Crystal record: Pr3PdNi4Si (Imma)

The starting structure is that of La3Pd5Si (Imma), with La replaced by Pr, and the Pd on one of its sites replaced by Ni.

Method
VASP relaxed the atoms and the lattice in PBE, with PBE PAW potentials (Si, Ni_pv, Pd, Pr_3), a 520 eV cutoff, Gaussian smearing of 0.1 eV and 5×5×5 k-points along the computed cell's own vectors. The spins are collinear and spin–orbit coupling is left out, so no moment has an orbital part. An atom's moment is the part within a sphere round it, so the atoms' moments needn't add up to the cell's.

Computing times, on virtual CPUs of a shared Intel Xeon server
Method | k-points | Work | Runs | Total CPU time
PBE (VASP) | 5×5×5 | 1 cell of 18 atoms, relaxed | 6 | 9.9 h
A total includes any relaxation, mostly from another method's geometry, and further runs for band edges, spin states, other properties or references, whose cells and meshes can differ.

The 4f electrons of Pr are frozen in the core, as in Pr³⁺, so no computed moment includes theirs. By Hund's rules the free ion has 3.2 μB, from spin and orbit together, and a crystal's field can lower that. The PBE formation energy is against the pure elements, each relaxed by the same method, and has no fitted corrections. In a test on known compounds, such values lay typically 0.05 eV per atom from measured enthalpies, and over 0.18 in one case of ten. It doesn't show whether the crystal is stable against other compounds.

Structure
The crystal is orthorhombic, Imma (No. 74), with a = 7.269 Å, b = 12.526 Å, c = 7.332 Å. These and the sites are of the conventional cell, and the computed one has 18 atoms.

Element | Site | Position | Spin moment in PBE, without the 4f electrons of Pr (μB)
Si | 4e | 0, 1/4, 0.5258 | 0.00
Ni | 16j | 0.3086, 0.1097, 0.0679 | 0.00
Pd | 4d | 1/4, 1/4, 3/4 | 0.00
Pr | 8h | 0, 0.5434, 0.2320 | 0.00
Pr | 4e | 0, 1/4, 0.1234 | 0.00

Results
Property | Method and value
Net spin moment of the 18-atom cell, without the 4f electrons of Pr | PBE gives 0.00 μB
Formation energy | PBE gives −0.490 eV/atom
Volume | PBE gives 18.54 Å³ per atom

In PBE the state given has no atom with a moment of 0.1 μB or more, and no gap or one of under 0.1 eV. Its spins started with sizes of 1.5 μB on Ni. The crystal was first relaxed from a start with parallel spins, and two other patterns of signs were then tried at that geometry. Both ended with much the same moments as the first. An order that wasn't tried may lie lower. The relaxation kept the symmetry of the atoms and their starting spins. Any distortions of under 0.02 Å were then averaged out.